Orthorhombic ZrSnHf4O12 from first principles

ZrSnHf4O12 was built from GeSi2O6 (C222; itself made from SiO2 by substitution) by replacing Si by Hf, then replacing Ge by Zr, then replacing 50% of the Zr by Sn in an ordered pattern.

Method
GPAW relaxed the cell in PBEsol, with GPAW's PBE PAW data sets, plane waves to 800 eV, Gaussian smearing of 0.02 eV. That geometry also served for the hybrid HSE06@PBE (GPAW) and mBJ (VASP). A copy was also relaxed with the machine-learned potential SevenNet-l3i5.

Computing times, on virtual CPUs of a shared server
Method | k-points | One run
PBEsol (GPAW) | 4×4×4 | 10 min on 8 CPUs
mBJ (VASP) | 4×4×4 | not given
HSE06@PBE (GPAW) | 2×2×2 | 6 min on 8 CPUs
SevenNet-l3i5 | n/a | under 1 s on 1 CPU
One run is the wall time to compute the 18-atom cell from scratch, at fixed geometry with those k-points, plus any analysis of its bands, orbitals and charges, which differs between methods.

Structure
Orthorhombic, I222 (No. 23), with a = 6.133 Å, b = 10.660 Å, c = 13.484 Å
O 8k (0.017, 0.2133, 0.2549), 8k (0.179, 0.3927, 0.0836), 8k (0.320, 0.1055, 0.0825)
Hf 8k (0.260, 0.2497, 0.1661)
Sn 2b (1/2, 0, 0)
Zr 2d (0, 1/2, 0)

Hf has 4 O at 1.94 to 1.95 Å; Zr has 4 O at 1.95 Å; Sn has 4 O at 1.93 Å.

Properties
Property | Method and value
Band gap (eV) | PBEsol gives 3.92, HSE06@PBE gives 5.59, mBJ gives 6.18
Formation energy (eV/atom) | PBEsol gives −2.844, SevenNet-l3i5 gives −2.922
Volume per atom (Å³) | PBEsol gives 24.49, SevenNet-l3i5 gives 25.19
Bulk modulus (GPa) | SevenNet-l3i5 gives 62
Harmonic-mean electron mass (m_e) | PBEsol gives 0.917, mBJ gives 2.801

In PBEsol the gap is indirect; the valence edge is mainly O p; the conduction edge is mainly Sn s, O s and O p.

Stability
At 0 K, SevenNet-l3i5 finds no imaginary vibration in a supercell of 36 atoms.